Relaxed structures: NbIrCu4

One point defect at a time was put into NbIrCu4: Nb-on-Cu antisite; Ir vacancy; Cu-on-Ir antisite. The perfect cell has 24 atoms. Its lattice was held, and the atoms relaxed.

NbIrCu4 (F-43m), relaxed in r2SCAN+SOC:
{"group": "F-43m", "cell": {"a": 6.718}, "sites": [["Cu", "16e", 0.1246, 0.1246, 0.6246], ["Ir", "4c", 0.25, 0.25, 0.25], ["Nb", "4a", 0, 0, 0]]}

A neutral Nb-on-Cu antisite in NbIrCu4 (F-43m), 24-atom cell, relaxed in r2SCAN:
{"group": "R3m", "cell": {"a": 9.5, "c": 11.635}, "sites": [["Cu", "9b", 0.0029, 0.5015, 0.6249], ["Cu", "9b", 0.0842, 0.1683, 0.7985], ["Cu", "9b", 0.1687, 0.0843, 0.452], ["Cu", "18c", 0.0841, 0.4166, 0.7916], ["Ir", "3a", 0, 0, 0.2483], ["Ir", "9b", 0.0085, 0.5042, 0.248], ["Nb", "3a", 0, 0, 0.004], ["Nb", "3a", 0, 0, 0.6248], ["Nb", "9b", 0.0105, 0.5052, 0.0011]]}

A neutral Nb-on-Cu antisite in NbIrCu4 (F-43m), 24-atom cell, relaxed in PBEsol:
{"group": "R3m", "cell": {"a": 9.46, "c": 11.586}, "sites": [["Cu", "9b", 0.0026, 0.5013, 0.6249], ["Cu", "9b", 0.0841, 0.1682, 0.7984], ["Cu", "9b", 0.1685, 0.0842, 0.4521], ["Cu", "18c", 0.084, 0.4165, 0.7915], ["Ir", "3a", 0, 0, 0.2481], ["Ir", "9b", 0.0083, 0.5042, 0.2484], ["Nb", "3a", 0, 0, 0.004], ["Nb", "3a", 0, 0, 0.6249], ["Nb", "9b", 0.01, 0.505, 0.0007]]}

A neutral Nb-on-Cu antisite in NbIrCu4 (F-43m), 24-atom cell, relaxed in r2SCAN+SOC:
{"group": "R3m", "cell": {"a": 9.501, "c": 11.636}, "sites": [["Cu", "9b", 0.0028, 0.5014, 0.6249], ["Cu", "9b", 0.0841, 0.1683, 0.7986], ["Cu", "9b", 0.1686, 0.0843, 0.4521], ["Cu", "18c", 0.0841, 0.4166, 0.7915], ["Ir", "3a", 0, 0, 0.2484], ["Ir", "9b", 0.0083, 0.5041, 0.2481], ["Nb", "3a", 0, 0, 0.004], ["Nb", "3a", 0, 0, 0.6249], ["Nb", "9b", 0.0103, 0.5052, 0.0009]]}

A neutral Ir vacancy in NbIrCu4 (F-43m), 24-atom cell, relaxed in r2SCAN:
{"group": "P-43m", "cell": {"a": 6.717}, "sites": [["Cu", "4e", 0.1259, 0.1259, 0.8741], ["Cu", "12i", 0.1276, 0.3761, 0.6239], ["Ir", "3d", 0, 0, 0.5], ["Nb", "4e", 0.2434, 0.2434, 0.2434]]}

A neutral Ir vacancy in NbIrCu4 (F-43m), 24-atom cell, relaxed in PBEsol:
{"group": "P-43m", "cell": {"a": 6.689}, "sites": [["Cu", "4e", 0.1258, 0.1258, 0.8742], ["Cu", "12i", 0.1273, 0.376, 0.624], ["Ir", "3d", 0, 0, 0.5], ["Nb", "4e", 0.2435, 0.2435, 0.2435]]}

A neutral Ir vacancy in NbIrCu4 (F-43m), 24-atom cell, relaxed in r2SCAN+SOC:
{"group": "P-43m", "cell": {"a": 6.718}, "sites": [["Cu", "4e", 0.1259, 0.1259, 0.8741], ["Cu", "12i", 0.1276, 0.3761, 0.6239], ["Ir", "3d", 0, 0, 0.5], ["Nb", "4e", 0.2435, 0.2435, 0.2435]]}

A neutral Cu-on-Ir antisite in NbIrCu4 (F-43m), 24-atom cell, relaxed in r2SCAN:
{"group": "P-43m", "cell": {"a": 6.717}, "sites": [["Cu", "1b", 0.5, 0.5, 0.5], ["Cu", "4e", 0.1258, 0.1258, 0.8742], ["Cu", "12i", 0.1278, 0.3761, 0.6239], ["Ir", "3d", 0, 0, 0.5], ["Nb", "4e", 0.2439, 0.2439, 0.2439]]}

A neutral Cu-on-Ir antisite in NbIrCu4 (F-43m), 24-atom cell, relaxed in PBEsol:
{"group": "P-43m", "cell": {"a": 6.689}, "sites": [["Cu", "1b", 0.5, 0.5, 0.5], ["Cu", "4e", 0.1257, 0.1257, 0.8743], ["Cu", "12i", 0.1276, 0.376, 0.624], ["Ir", "3d", 0, 0, 0.5], ["Nb", "4e", 0.2442, 0.2442, 0.2442]]}

A neutral Cu-on-Ir antisite in NbIrCu4 (F-43m), 24-atom cell, relaxed in r2SCAN+SOC:
{"group": "P-43m", "cell": {"a": 6.718}, "sites": [["Cu", "1b", 0.5, 0.5, 0.5], ["Cu", "4e", 0.1258, 0.1258, 0.8742], ["Cu", "12i", 0.1278, 0.3761, 0.6239], ["Ir", "3d", 0, 0, 0.5], ["Nb", "4e", 0.2441, 0.2441, 0.2441]]}
